Relaxed structures: Sc2RuAgC

In Sc2RuAgC, one C atom in 6 was replaced by B, N or Si. All runs used one cell of 30 atoms, in which the atoms and the lattice relaxed.

B substituting for C in Sc2RuAgC (P4/mmm), 1 in 6, relaxed in r2SCAN:
{"group": "I4/mmm", "cell": {"a": 6.493, "c": 23.301}, "sites": [["Ag", "4d", 0, 0.5, 0.25], ["Ag", "8g", 0, 0.5, 0.0841], ["B", "2a", 0, 0, 0], ["C", "2b", 0, 0, 0.5], ["C", "4e", 0, 0, 0.1688], ["C", "4e", 0, 0, 0.3343], ["Ru", "4e", 0, 0, 0.0844], ["Ru", "4e", 0, 0, 0.2517], ["Ru", "4e", 0, 0, 0.4165], ["Sc", "8h", 0.2467, 0.2467, 0.5], ["Sc", "16m", 0.2498, 0.2498, 0.1667]]}

B substituting for C in Sc2RuAgC (P4/mmm), 1 in 6, relaxed in PBEsol:
{"group": "I4/mmm", "cell": {"a": 6.416, "c": 23.236}, "sites": [["Ag", "4d", 0, 0.5, 0.25], ["Ag", "8g", 0, 0.5, 0.0839], ["B", "2a", 0, 0, 0], ["C", "2b", 0, 0, 0.5], ["C", "4e", 0, 0, 0.1687], ["C", "4e", 0, 0, 0.3342], ["Ru", "4e", 0, 0, 0.0846], ["Ru", "4e", 0, 0, 0.2516], ["Ru", "4e", 0, 0, 0.4166], ["Sc", "8h", 0.2466, 0.2466, 0.5], ["Sc", "16m", 0.2498, 0.2498, 0.1667]]}

B substituting for C in Sc2RuAgC (P4/mmm), 1 in 6, relaxed in r2SCAN+rVV10:
{"group": "I4/mmm", "cell": {"a": 6.465, "c": 23.272}, "sites": [["Ag", "4d", 0, 0.5, 0.25], ["Ag", "8g", 0, 0.5, 0.0841], ["B", "2a", 0, 0, 0], ["C", "2b", 0, 0, 0.5], ["C", "4e", 0, 0, 0.1688], ["C", "4e", 0, 0, 0.3342], ["Ru", "4e", 0, 0, 0.0843], ["Ru", "4e", 0, 0, 0.2517], ["Ru", "4e", 0, 0, 0.4165], ["Sc", "8h", 0.2467, 0.2467, 0.5], ["Sc", "16m", 0.2498, 0.2498, 0.1667]]}

B substituting for C in Sc2RuAgC (P4/mmm), 1 in 6, relaxed in HSE06:
{"group": "I4/mmm", "cell": {"a": 6.5, "c": 23.205}, "sites": [["Ag", "4d", 0, 0.5, 0.25], ["Ag", "8g", 0, 0.5, 0.0841], ["B", "2a", 0, 0, 0], ["C", "2b", 0, 0, 0.5], ["C", "4e", 0, 0, 0.1693], ["C", "4e", 0, 0, 0.3344], ["Ru", "4e", 0, 0, 0.0844], ["Ru", "4e", 0, 0, 0.2522], ["Ru", "4e", 0, 0, 0.4163], ["Sc", "8h", 0.2466, 0.2466, 0.5], ["Sc", "16m", 0.25, 0.25, 0.1666]]}

B substituting for C in Sc2RuAgC (P4/mmm), 1 in 6, relaxed in HSEsol:
{"group": "I4/mmm", "cell": {"a": 6.435, "c": 23.081}, "sites": [["Ag", "4d", 0, 0.5, 0.25], ["Ag", "8g", 0, 0.5, 0.0841], ["B", "2a", 0, 0, 0], ["C", "2b", 0, 0, 0.5], ["C", "4e", 0, 0, 0.1692], ["C", "4e", 0, 0, 0.3344], ["Ru", "4e", 0, 0, 0.0844], ["Ru", "4e", 0, 0, 0.2521], ["Ru", "4e", 0, 0, 0.4164], ["Sc", "8h", 0.2466, 0.2466, 0.5], ["Sc", "16m", 0.2499, 0.2499, 0.1666]]}

N substituting for C in Sc2RuAgC (P4/mmm), 1 in 6, relaxed in r2SCAN:
{"group": "I4/mmm", "cell": {"a": 6.455, "c": 23.207}, "sites": [["Ag", "4d", 0, 0.5, 0.25], ["Ag", "8g", 0, 0.5, 0.0827], ["C", "2b", 0, 0, 0.5], ["C", "4e", 0, 0, 0.1669], ["C", "4e", 0, 0, 0.333], ["N", "2a", 0, 0, 0], ["Ru", "4e", 0, 0, 0.0853], ["Ru", "4e", 0, 0, 0.2494], ["Ru", "4e", 0, 0, 0.417], ["Sc", "8h", 0.2472, 0.2472, 0], ["Sc", "16m", 0.2493, 0.2493, 0.3337]]}

N substituting for C in Sc2RuAgC (P4/mmm), 1 in 6, relaxed in PBEsol:
{"group": "I4/mmm", "cell": {"a": 6.38, "c": 23.14}, "sites": [["Ag", "4d", 0, 0.5, 0.25], ["Ag", "8g", 0, 0.5, 0.0828], ["C", "2b", 0, 0, 0.5], ["C", "4e", 0, 0, 0.1667], ["C", "4e", 0, 0, 0.333], ["N", "2a", 0, 0, 0], ["Ru", "4e", 0, 0, 0.0847], ["Ru", "4e", 0, 0, 0.2495], ["Ru", "4e", 0, 0, 0.4169], ["Sc", "8h", 0.2474, 0.2474, 0], ["Sc", "16m", 0.2494, 0.2494, 0.3336]]}

N substituting for C in Sc2RuAgC (P4/mmm), 1 in 6, relaxed in r2SCAN+rVV10:
{"group": "I4/mmm", "cell": {"a": 6.427, "c": 23.179}, "sites": [["Ag", "4d", 0, 0.5, 0.25], ["Ag", "8g", 0, 0.5, 0.0828], ["C", "2b", 0, 0, 0.5], ["C", "4e", 0, 0, 0.1669], ["C", "4e", 0, 0, 0.333], ["N", "2a", 0, 0, 0], ["Ru", "4e", 0, 0, 0.0852], ["Ru", "4e", 0, 0, 0.2494], ["Ru", "4e", 0, 0, 0.417], ["Sc", "8h", 0.2472, 0.2472, 0], ["Sc", "16m", 0.2493, 0.2493, 0.3337]]}

N substituting for C in Sc2RuAgC (P4/mmm), 1 in 6, relaxed in HSE06:
{"group": "I4/mmm", "cell": {"a": 6.463, "c": 23.091}, "sites": [["Ag", "4d", 0, 0.5, 0.25], ["Ag", "8g", 0, 0.5, 0.0828], ["C", "2b", 0, 0, 0.5], ["C", "4e", 0, 0, 0.1669], ["C", "4e", 0, 0, 0.333], ["N", "2a", 0, 0, 0], ["Ru", "4e", 0, 0, 0.0854], ["Ru", "4e", 0, 0, 0.2492], ["Ru", "4e", 0, 0, 0.4171], ["Sc", "8h", 0.2474, 0.2474, 0], ["Sc", "16m", 0.2493, 0.2493, 0.3338]]}

N substituting for C in Sc2RuAgC (P4/mmm), 1 in 6, relaxed in HSEsol:
{"group": "I4/mmm", "cell": {"a": 6.396, "c": 22.975}, "sites": [["Ag", "4d", 0, 0.5, 0.25], ["Ag", "8g", 0, 0.5, 0.0828], ["C", "2b", 0, 0, 0.5], ["C", "4e", 0, 0, 0.1668], ["C", "4e", 0, 0, 0.3329], ["N", "2a", 0, 0, 0], ["Ru", "4e", 0, 0, 0.0852], ["Ru", "4e", 0, 0, 0.2492], ["Ru", "4e", 0, 0, 0.417], ["Sc", "8h", 0.2473, 0.2473, 0], ["Sc", "16m", 0.2493, 0.2493, 0.3338]]}

Si substituting for C in Sc2RuAgC (P4/mmm), 1 in 6, relaxed in r2SCAN:
{"group": "I4/mmm", "cell": {"a": 6.579, "c": 23.652}, "sites": [["Ag", "4d", 0, 0.5, 0.25], ["Ag", "8g", 0, 0.5, 0.0847], ["C", "2b", 0, 0, 0.5], ["C", "4e", 0, 0, 0.1747], ["C", "4e", 0, 0, 0.3367], ["Ru", "4e", 0, 0, 0.0944], ["Ru", "4e", 0, 0, 0.2549], ["Ru", "4e", 0, 0, 0.417], ["Sc", "8h", 0.2337, 0.2337, 0.5], ["Sc", "16m", 0.2495, 0.2495, 0.3325], ["Si", "2a", 0, 0, 0]]}

Si substituting for C in Sc2RuAgC (P4/mmm), 1 in 6, relaxed in PBEsol:
{"group": "I4/mmm", "cell": {"a": 6.5, "c": 23.578}, "sites": [["Ag", "4d", 0, 0.5, 0.25], ["Ag", "8g", 0, 0.5, 0.0846], ["C", "2b", 0, 0, 0.5], ["C", "4e", 0, 0, 0.1745], ["C", "4e", 0, 0, 0.3366], ["Ru", "4e", 0, 0, 0.0942], ["Ru", "4e", 0, 0, 0.2548], ["Ru", "4e", 0, 0, 0.4169], ["Sc", "8h", 0.2337, 0.2337, 0.5], ["Sc", "16m", 0.2496, 0.2496, 0.3325], ["Si", "2a", 0, 0, 0]]}

Si substituting for C in Sc2RuAgC (P4/mmm), 1 in 6, relaxed in r2SCAN+rVV10:
{"group": "I4/mmm", "cell": {"a": 6.55, "c": 23.615}, "sites": [["Ag", "4d", 0, 0.5, 0.25], ["Ag", "8g", 0, 0.5, 0.0847], ["C", "2b", 0, 0, 0.5], ["C", "4e", 0, 0, 0.1745], ["C", "4e", 0, 0, 0.3367], ["Ru", "4e", 0, 0, 0.0942], ["Ru", "4e", 0, 0, 0.2548], ["Ru", "4e", 0, 0, 0.4169], ["Sc", "8h", 0.2339, 0.2339, 0.5], ["Sc", "16m", 0.2496, 0.2496, 0.3324], ["Si", "2a", 0, 0, 0]]}

Si substituting for C in Sc2RuAgC (P4/mmm), 1 in 6, relaxed in HSE06:
{"group": "I4/mmm", "cell": {"a": 6.587, "c": 23.554}, "sites": [["Ag", "4d", 0, 0.5, 0.25], ["Ag", "8g", 0, 0.5, 0.0845], ["C", "2b", 0, 0, 0.5], ["C", "4e", 0, 0, 0.175], ["C", "4e", 0, 0, 0.3371], ["Ru", "4e", 0, 0, 0.0949], ["Ru", "4e", 0, 0, 0.255], ["Ru", "4e", 0, 0, 0.4172], ["Sc", "8h", 0.2333, 0.2333, 0.5], ["Sc", "16m", 0.2494, 0.2494, 0.3325], ["Si", "2a", 0, 0, 0]]}

Si substituting for C in Sc2RuAgC (P4/mmm), 1 in 6, relaxed in HSEsol:
{"group": "I4/mmm", "cell": {"a": 6.52, "c": 23.419}, "sites": [["Ag", "4d", 0, 0.5, 0.25], ["Ag", "8g", 0, 0.5, 0.0846], ["C", "2b", 0, 0, 0.5], ["C", "4e", 0, 0, 0.1748], ["C", "4e", 0, 0, 0.337], ["Ru", "4e", 0, 0, 0.0945], ["Ru", "4e", 0, 0, 0.2549], ["Ru", "4e", 0, 0, 0.4171], ["Sc", "8h", 0.2335, 0.2335, 0.5], ["Sc", "16m", 0.2494, 0.2494, 0.3325], ["Si", "2a", 0, 0, 0]]}
